Tetragonal Sr2PVO6 from first principles

This crystal was built from Pb2SbVO6 (Pmm2; itself made from PbTiO3 by substitution) by replacing Pb by Sr, then replacing Sb by P.

The geometry is from PBEsol (VASP, 520 eV cutoff) under symmetry constraints. Values from the machine-learned potential MACE-MPA-0 follow a separate relaxation.

Computing times, on virtual CPUs of a shared server
Method | k-points | One run
PBEsol (VASP) | 9×4×9 | 2.2 min on 2 CPUs
MACE-MPA-0 | n/a | under 1 s on 1 CPU
One run is the wall time to compute the 10-atom cell from scratch, at fixed geometry with those k-points, plus any analysis of its bands, orbitals and charges, which differs between methods.

A machine-learned potential finds that this structure, once disturbed, distorts and gains at least 261 meV per atom. The density of states is a broadened average over interpolated bands, and can be 20% or more from the value at the Fermi level itself. PBEsol often misses the gap of magnetic compounds like this one. The formation energy's elemental references include orthorhombic P. Bulk Sr2PVO6 was computed with parallel spins. At its relaxed geometry under PBEsol, one antiparallel start ends about 80 meV per magnetic atom higher, and no other order was tried.

{"space_group": "P4/mmm (No. 123)", "abc_angstrom": [3.793, 3.793, 7.498], "angles": [90, 90, 90], "sites": [["O", "2h", 0.5, 0.5, 0.2243], ["O", "2f", 0, 0.5, 0], ["O", "2e", 0, 0.5, 0.5], ["V", "1d", 0.5, 0.5, 0.5], ["P", "1c", 0.5, 0.5, 0], ["Sr", "2g", 0, 0, 0.2486]]}

Property | Method and value
Formation energy (eV/atom) | PBEsol gives −2.541
Spin moment per atom (μB) | PBEsol gives 0.14
Volume per atom (Å³) | PBEsol gives 10.79, MACE-MPA-0 gives 11.49
Bulk modulus (GPa) | MACE-MPA-0 gives 139
Density of states at E_F (states/eV per atom) | PBEsol gives 0.20

It has no band gap in PBEsol, and the states at the Fermi level are mainly V d.

At 0 K, MACE-MPA-0 finds it unstable, with imaginary vibration at the zone centre (down to 544i cm⁻¹).